Relaxed structures from a DFT study of interstitial Pd in SnO (P4/nmm)

They can include metastable forms and reference structures, such as a clean host or a free molecule. Learned potentials proposed many of the starting structures, and made any amorphous part.

A periodic cell (O24PdSn24), relaxed in HSE06:
49
Lattice="7.5891 -3.7946 4.7668 3.7946 7.5891 -4.7668 -3.7946 7.5891 4.7668" pbc="T T T"
Sn 2.853 2.952 -1.386
Sn 2.907 6.631 -1.09
Sn 2.927 10.408 -1.095
Sn 6.602 6.636 -0.761
O 0.901 2.892 -0.271
O 4.773 2.891 -0.219
O 2.852 4.687 -0.024
O 0.966 6.613 -0.007
O 2.876 8.509 0.03
O 0.992 10.434 -0.001
O 6.67 4.717 0.132
O 4.699 6.574 0.247
O 8.554 6.623 0.203
O 4.692 10.463 0.247
O 6.612 8.519 0.537
Sn 0.965 0.977 0.734
Sn 4.746 0.975 0.783
Sn 0.965 4.668 1.077
Sn 0.981 8.525 1.137
Sn 0.974 12.41 1.051
Sn 4.673 4.598 1.199
Sn 8.615 4.68 1.209
Sn 4.641 8.522 1.376
Pd 2.828 0.934 2.379
Sn -0.911 6.583 3.392
Sn 6.58 10.404 3.526
Sn 2.901 10.521 3.547
Sn 6.488 -0.868 3.571
Sn 2.896 6.559 3.556
Sn 6.679 6.608 3.648
Sn 6.591 2.832 3.7
Sn 2.82 2.824 4.011
O -0.938 8.574 4.229
O -2.86 6.636 4.513
O 6.612 -2.852 4.647
O 0.966 6.633 4.577
O 2.861 8.543 4.619
O -0.932 4.792 4.697
O 6.631 8.538 4.717
O 6.596 0.944 4.794
O 6.661 4.751 4.824
O 4.749 6.623 4.755
O 4.753 10.437 4.752
O 2.843 4.761 4.879
O 4.758 2.865 4.989
Sn 0.861 4.879 5.949
Sn 4.727 8.542 5.85
Sn 4.769 4.806 5.99
Sn 4.822 0.921 6.124

A periodic cell (O24PdSn24, charge +2), relaxed in DD-RSH-CAM:
49
Lattice="7.5891 -3.7946 4.7668 3.7946 7.5891 -4.7668 -3.7946 7.5891 4.7668" pbc="T T T"
Sn 2.833 2.802 -1.17
Sn 2.858 6.623 -1.072
Sn 2.828 10.46 -1.052
Sn 6.573 6.74 -0.887
O 0.864 2.748 -0.091
O 4.86 2.825 -0.077
O 10.243 4.804 -0.056
O 8.484 2.852 0.028
O 2.862 4.634 0.005
O 6.643 4.819 -0.013
O 0.972 6.573 0.002
O 2.827 8.54 0.004
O 4.694 6.63 0.144
O 8.469 6.751 0.102
O 0.941 10.459 0.053
O 4.662 10.493 0.133
O 6.577 8.591 0.406
Sn 4.964 0.92 0.878
Sn 0.57 0.989 1.061
Sn 0.964 4.679 1.114
Sn 0.953 8.508 1.124
Sn 0.915 12.393 1.139
Sn 4.716 4.647 1.151
Sn 8.44 4.746 1.164
Sn 4.618 8.547 1.29
Pd 2.818 0.996 2.144
Sn 6.504 -0.866 3.612
Sn 2.917 6.506 3.571
Sn -0.987 6.658 3.624
Sn 6.552 10.419 3.611
Sn 2.897 10.505 3.559
Sn 6.632 2.796 3.667
Sn 6.67 6.612 3.66
Sn 2.797 2.797 3.909
O -0.756 8.523 4.572
O 2.932 8.476 4.602
O 1.023 6.604 4.677
O -2.96 6.786 4.735
O 6.629 8.561 4.743
O 6.648 0.924 4.794
O 4.749 2.808 4.846
O 2.878 4.67 4.835
O 6.678 4.686 4.755
O -1.002 4.845 4.803
O 4.776 6.566 4.761
Sn 4.802 4.736 5.918
Sn 0.898 4.832 5.939
Sn 4.759 8.506 5.851
Sn 4.792 0.978 6.04

A periodic cell (O24PdSn24, charge +1, net moment 1 μB), relaxed in DD-RSH-CAM:
49
Lattice="7.5891 -3.7946 4.7668 3.7946 7.5891 -4.7668 -3.7946 7.5891 4.7668" pbc="T T T"
Sn 2.847 2.894 -1.294
Sn 2.892 6.632 -1.089
Sn 2.894 10.426 -1.084
Sn 6.605 6.596 -0.816
O 4.774 2.848 -0.154
O 0.893 2.865 -0.197
O 2.853 4.679 -0.024
O 0.966 6.61 -0.014
O 2.879 8.521 0.018
O 0.983 10.437 0.008
O 6.665 4.714 0.098
O 8.527 6.638 0.146
O 4.719 6.581 0.184
O 4.707 10.479 0.178
O 6.624 8.535 0.395
Sn 0.891 0.976 0.813
Sn 4.812 0.955 0.838
Sn 0.957 4.693 1.069
Sn 0.978 8.523 1.117
Sn 0.96 12.387 1.072
Sn 4.681 4.621 1.171
Sn 8.589 4.692 1.18
Sn 4.677 8.532 1.294
Pd 2.836 0.946 2.373
Sn -0.946 6.61 3.487
Sn 6.511 -0.877 3.591
Sn 2.901 6.572 3.578
Sn 6.588 10.4 3.567
Sn 2.899 10.49 3.577
Sn 6.612 2.837 3.679
Sn 6.683 6.612 3.651
Sn 2.82 2.883 3.953
O -0.944 8.552 4.395
O 0.96 6.648 4.618
O -2.881 6.659 4.602
O 2.882 8.528 4.642
O 6.597 -2.84 4.666
O -0.945 4.801 4.728
O 4.765 6.616 4.75
O 6.643 8.534 4.725
O 6.599 0.95 4.774
O 6.669 4.738 4.793
O 4.754 10.431 4.762
O 4.742 2.871 4.909
O 2.85 4.767 4.861
Sn 4.755 8.528 5.847
Sn 4.791 4.794 5.945
Sn 0.875 4.862 5.925
Sn 4.796 0.949 6.035

A periodic cell (O24PdSn24), relaxed in DD-RSH-CAM:
49
Lattice="7.5891 -3.7946 4.7668 3.7946 7.5891 -4.7668 -3.7946 7.5891 4.7668" pbc="T T T"
Sn 2.851 2.94 -1.355
Sn 2.9 6.635 -1.073
Sn 2.919 10.408 -1.078
Sn 6.604 6.628 -0.765
O 0.903 2.889 -0.25
O 4.773 2.887 -0.205
O 2.85 4.69 -0.025
O 0.964 6.615 -0.003
O 2.871 8.51 0.037
O 0.987 10.433 -0.002
O 6.67 4.716 0.121
O 4.703 6.577 0.229
O 8.551 6.623 0.19
O 4.696 10.462 0.228
O 6.614 8.519 0.501
Sn 0.956 0.974 0.737
Sn 4.755 0.974 0.784
Sn 0.971 12.405 1.036
Sn 0.965 4.674 1.065
Sn 0.976 8.527 1.124
Sn 4.675 4.609 1.177
Sn 8.611 4.683 1.184
Sn 4.653 8.523 1.347
Pd 2.829 0.935 2.378
Sn -0.914 6.591 3.422
Sn 6.585 10.404 3.544
Sn 6.499 -0.871 3.592
Sn 2.895 6.564 3.578
Sn 2.898 10.516 3.566
Sn 6.594 2.832 3.716
Sn 6.677 6.609 3.662
Sn 2.823 2.833 4.009
O -0.94 8.572 4.266
O -2.862 6.638 4.528
O 0.966 6.636 4.589
O 2.862 8.543 4.627
O 6.612 -2.854 4.651
O -0.933 4.791 4.7
O 6.63 8.537 4.714
O 4.754 10.436 4.747
O 6.598 0.944 4.795
O 6.661 4.752 4.82
O 4.75 6.623 4.757
O 2.845 4.762 4.874
O 4.757 2.866 4.976
Sn 4.731 8.542 5.834
Sn 0.865 4.87 5.927
Sn 4.77 4.802 5.969
Sn 4.813 0.922 6.095
